Ta4Co3IrGe4 (Pm)

Ta4Co3IrGe4 was modelled from TaCoGe (Pnma) by replacing 25% of the Co by Ir in an ordered pattern.

How was it computed?
The geometry is from r2SCAN (VASP, 500 eV cutoff) under symmetry constraints. Values from PBEsol (Quantum ESPRESSO) and the machine-learned potential PET-OMat-S follow a separate relaxation.

Computing times, on virtual CPUs of a shared Intel Xeon server
Method | k-points | One run
r2SCAN (VASP) | 5×9×5 | not given
r2SCAN (GPAW) | 5×9×5 | 7.7 min on 8 CPUs
PBEsol (Quantum ESPRESSO) | 5×9×5 | not given
PET-OMat-S | n/a | under 1 s on 1 CPU
One run is the wall time to compute the 12-atom cell from scratch, at fixed geometry with those k-points, plus any analysis of its bands, orbitals and charges, which differs between methods.

The properties listed below are for a state with no moment on Co. The density of states is a broadened average over interpolated bands, and can be 20% or more from the value at the Fermi level itself.

Where are the atoms?
data_Ta4Co3IrGe4
_symmetry_space_group_name_H-M 'Pm'
_symmetry_Int_Tables_number 6
_cell_length_a 6.33
_cell_length_b 3.758
_cell_length_c 7.183
_cell_angle_alpha 90
_cell_angle_beta 90.35
_cell_angle_gamma 90
loop_
_atom_site_label
_atom_site_fract_x
_atom_site_fract_y
_atom_site_fract_z
Ir1 0.6427 0 0.0653
Co1 0.3573 0.5 0.936
Co2 0.864 0.5 0.5594
Co3 0.1405 0 0.4377
Ge1 0.7731 0 0.3935
Ge2 0.2292 0.5 0.6191
Ge3 0.7373 0.5 0.8639
Ge4 0.26 0 0.1228
Ta1 0.5156 0 0.6816
Ta2 0.4765 0.5 0.3227
Ta3 0.9758 0.5 0.1817
Ta4 0.028 0 0.8164

What is known of its stability?
At 0 K, PET-OMat-S finds no imaginary vibration in a supercell of 48 atoms. Its r2SCAN energy of mixing from TaCoGe and TaIrGe in the Pnma structure is +4 meV/atom.

What does the calculation predict?
Property | Method and value
Formation energy (eV/atom) | r2SCAN gives −0.407, PBEsol gives −0.482, PET-OMat-S gives −0.416
Volume per atom (Å³) | r2SCAN gives 14.24, PBEsol gives 14.04, PET-OMat-S gives 14.55
Bulk modulus (GPa) | PET-OMat-S gives 214
Density of states within 0.4 eV of E_F (states/eV per atom) | r2SCAN gives 0.44, PBEsol gives 0.49

It has no band gap in r2SCAN, and the states at the Fermi level are mainly Co d and Ta d.